Crystal record: Pt3Ge3S3TeSe2 (Cm)

This crystal was derived from SnGeSTe (Cm; itself made from GeTe by substitution) by replacing 66.7% of the Te by Se in an ordered pattern, then replacing Sn by Pt.

Our DFT code relaxed the cell in r2SCAN, with our DFT code's soft PAW datasets, plane waves to 500 eV, Gaussian smearing of 0.1 eV. A copy was also relaxed with PBEsol (our DFT code) and the machine-learned potential SevenNet-l3i5.

Computing times, on virtual CPUs of a shared Intel Xeon server
Method | k-points | One run
r2SCAN (our DFT code) | 5×5×4 | 2.7 min on 2 CPUs
PBEsol (our DFT code) | 5×5×4 | 2.9 min on 1 CPU
r2SCAN+rVV10 (our DFT code) | 5×5×4 | 3.2 min on 1 CPU
HSE06 (VASP) | 3×3×3 | not given
SevenNet-l3i5 | n/a | under 1 s on 1 CPU
One run is the wall time to compute the 12-atom cell from scratch, at fixed geometry with those k-points, plus any analysis of its bands, orbitals and charges, which differs between methods.

An atom moved by 1.3 Å as the cell relaxed, so its bonds may not be those that it was built with. The cell's proportions changed by 28% as it relaxed. The formation energy's elemental references include the S8 molecule. The density of states is a broadened average over interpolated bands, and can be 20% or more from the value at the Fermi level itself.

Property | Method and value
Formation energy (eV/atom) | r2SCAN gives −0.190, PBEsol gives −0.221, SevenNet-l3i5 gives −0.197
Volume per atom (Å³) | r2SCAN gives 20.88, PBEsol gives 20.23, SevenNet-l3i5 gives 21.75
Bulk modulus (GPa) | PBEsol gives 76
Density of states within 0.4 eV of E_F (states/eV per atom) | r2SCAN gives 0.30, PBEsol gives 0.32

It has no band gap in r2SCAN.

At 0 K, r2SCAN finds no imaginary vibration at the zone centre, though SevenNet-l3i5 finds it unstable against strain.

The crystal is monoclinic (Cm). Its primitive cell in extended XYZ format, in Å:
12
Lattice="7.0764 0.5035 -0.4367 -3.9834 -5.8834 -0.1945 -0.8909 1.3091 -6.1604" pbc="T T T"
S 0.786 -3.752 -4.952
S -2.927 -3.467 -5.234
S -0.541 -0.935 -4.641
Ge -0.907 -2.577 -6.442
Ge 2.947 -0.882 -5.686
Ge -0.762 1.089 -6.164
Pt -2.991 -3.27 -2.957
Pt 1.47 -1.768 -3.737
Pt 4.516 -0.009 -3.804
Se 2.28 -3.113 -1.629
Se 5.345 -1.343 -1.696
Te 2.295 0.371 -2.404